Relaxed structures: SrHfO3

A uniaxial stress strained SrHfO3 along [110]. Positive strain is tensile. The atoms and the rest of the lattice relaxed, so that the only stress is the imposed one.

SrHfO3 (Pm-3m), -1.6% uniaxial strain along [110], relaxed in PBE (VASP):
{"group": "Cmmm", "cell": {"a": 5.759, "b": 5.891, "c": 4.148}, "sites": [["Hf", "2c", 0, 0.5, 0.5], ["O", "2b", 0, 0.5, 0], ["O", "4f", 0.25, 0.25, 0.5], ["Sr", "2a", 0, 0, 0]]}

SrHfO3 (Pm-3m), -1.6% uniaxial strain along [110], relaxed in optB88-vdW (CP2K):
{"group": "Cmmm", "cell": {"a": 5.721, "b": 5.85, "c": 4.121}, "sites": [["Hf", "2c", 0, 0.5, 0.5], ["O", "2b", 0, 0.5, 0], ["O", "4f", 0.25, 0.25, 0.5], ["Sr", "2a", 0, 0, 0]]}

SrHfO3 (Pm-3m), -0.8% uniaxial strain along [110], relaxed in PBE (VASP):
{"group": "Cmmm", "cell": {"a": 5.806, "b": 5.872, "c": 4.143}, "sites": [["Hf", "2c", 0, 0.5, 0.5], ["O", "2b", 0, 0.5, 0], ["O", "4f", 0.25, 0.25, 0.5], ["Sr", "2a", 0, 0, 0]]}

SrHfO3 (Pm-3m), -0.8% uniaxial strain along [110], relaxed in optB88-vdW (CP2K):
{"group": "Cmmm", "cell": {"a": 5.768, "b": 5.832, "c": 4.116}, "sites": [["Hf", "2c", 0, 0.5, 0.5], ["O", "2b", 0, 0.5, 0], ["O", "4f", 0.25, 0.25, 0.5], ["Sr", "2a", 0, 0, 0]]}

SrHfO3 (Pm-3m), +0.8% uniaxial strain along [110], relaxed in PBE (VASP):
{"group": "Cmmm", "cell": {"a": 5.834, "b": 5.9, "c": 4.134}, "sites": [["Hf", "2a", 0, 0, 0], ["O", "2d", 0, 0, 0.5], ["O", "4e", 0.25, 0.25, 0], ["Sr", "2c", 0, 0.5, 0.5]]}

SrHfO3 (Pm-3m), +0.8% uniaxial strain along [110], relaxed in optB88-vdW (CP2K):
{"group": "Cmmm", "cell": {"a": 5.797, "b": 5.861, "c": 4.107}, "sites": [["Hf", "2a", 0, 0, 0], ["O", "2d", 0, 0, 0.5], ["O", "4e", 0.25, 0.25, 0], ["Sr", "2c", 0, 0.5, 0.5]]}

SrHfO3 (Pm-3m), +1.6% uniaxial strain along [110], relaxed in PBE (VASP):
{"group": "Cmmm", "cell": {"a": 5.817, "b": 5.946, "c": 4.13}, "sites": [["Hf", "2a", 0, 0, 0], ["O", "2d", 0, 0, 0.5], ["O", "4e", 0.25, 0.25, 0], ["Sr", "2c", 0, 0.5, 0.5]]}

SrHfO3 (Pm-3m), +1.6% uniaxial strain along [110], relaxed in optB88-vdW (CP2K):
{"group": "Cmmm", "cell": {"a": 5.78, "b": 5.907, "c": 4.102}, "sites": [["Hf", "2a", 0, 0, 0], ["O", "2d", 0, 0, 0.5], ["O", "4e", 0.25, 0.25, 0], ["Sr", "2c", 0, 0.5, 0.5]]}

SrHfO3 (Pm-3m), +1.6% uniaxial strain along [110], other dimensions held, relaxed in PBE (VASP):
{"group": "Cmmm", "cell": {"a": 5.853, "b": 5.946, "c": 4.139}, "sites": [["Hf", "2a", 0, 0, 0], ["O", "2d", 0, 0, 0.5], ["O", "4e", 0.25, 0.25, 0], ["Sr", "2c", 0, 0.5, 0.5]]}

SrHfO3 (Pm-3m), +1.6% uniaxial strain along [110], other dimensions held, relaxed in optB88-vdW (CP2K):
{"group": "Cmmm", "cell": {"a": 5.814, "b": 5.907, "c": 4.111}, "sites": [["Hf", "2a", 0, 0, 0], ["O", "2d", 0, 0, 0.5], ["O", "4e", 0.25, 0.25, 0], ["Sr", "2c", 0, 0.5, 0.5]]}
